Relaxed structures: Sr2LaTaAs4

A uniaxial stress strained Sr2LaTaAs4 along [010]. Positive strain is tensile. Indices refer to the conventional cell of the ordered crystal (C2/m). The atoms and the rest of the lattice relaxed, so that the only stress is the imposed one.

Sr2LaTaAs4 (C2/m), relaxed in optB86b-vdW (VASP):
{"group": "C2/m", "cell": {"a": 14.389, "b": 4.091, "c": 7.212, "beta": 100.36}, "sites": [["As", "4i", 0.1045, 0, 0.8977], ["As", "4i", 0.1143, 0.5, 0.3359], ["La", "2c", 0, 0, 0.5], ["Sr", "4i", 0.2394, 0.5, 0.7496], ["Ta", "2b", 0, 0.5, 0]]}

Sr2LaTaAs4 (C2/m), -0.5% uniaxial strain along [010], relaxed in PBE (Quantum ESPRESSO):
{"group": "C2/m", "cell": {"a": 14.518, "b": 4.1, "c": 7.272, "beta": 100.45}, "sites": [["As", "4i", 0.1038, 0, 0.8976], ["As", "4i", 0.1136, 0.5, 0.335], ["La", "2c", 0, 0, 0.5], ["Sr", "4i", 0.2401, 0.5, 0.75], ["Ta", "2b", 0, 0.5, 0]]}

Sr2LaTaAs4 (C2/m), +0.5% uniaxial strain along [010], relaxed in PBE (Quantum ESPRESSO):
{"group": "C2/m", "cell": {"a": 14.457, "b": 4.142, "c": 7.256, "beta": 100.21}, "sites": [["As", "4i", 0.1037, 0, 0.8976], ["As", "4i", 0.1135, 0.5, 0.3349], ["La", "2c", 0, 0, 0.5], ["Sr", "4i", 0.2401, 0.5, 0.7502], ["Ta", "2b", 0, 0.5, 0]]}

Sr2LaTaAs4 (C2/m), +1% uniaxial strain along [010], relaxed in PBE (Quantum ESPRESSO):
{"group": "C2/m", "cell": {"a": 14.427, "b": 4.162, "c": 7.248, "beta": 100.09}, "sites": [["As", "4i", 0.1037, 0, 0.8976], ["As", "4i", 0.1135, 0.5, 0.3349], ["La", "2c", 0, 0, 0.5], ["Sr", "4i", 0.2401, 0.5, 0.7502], ["Ta", "2b", 0, 0.5, 0]]}

Sr2LaTaAs4 (C2/m), +1% uniaxial strain along [010], relaxed in optB86b-vdW (VASP):
{"group": "C2/m", "cell": {"a": 14.326, "b": 4.132, "c": 7.197, "beta": 100.1}, "sites": [["As", "4i", 0.1044, 0, 0.8977], ["As", "4i", 0.1142, 0.5, 0.3358], ["La", "2c", 0, 0, 0.5], ["Sr", "4i", 0.2393, 0.5, 0.7498], ["Ta", "2b", 0, 0.5, 0]]}

Sr2LaTaAs4 (C2/m), +1% uniaxial strain along [010], other dimensions held, relaxed in PBE (Quantum ESPRESSO):
{"group": "C2/m", "cell": {"a": 14.487, "b": 4.162, "c": 7.264, "beta": 100.33}, "sites": [["As", "4i", 0.1035, 0, 0.8978], ["As", "4i", 0.1133, 0.5, 0.3351], ["La", "2c", 0, 0, 0.5], ["Sr", "4i", 0.2403, 0.5, 0.7501], ["Ta", "2b", 0, 0.5, 0]]}
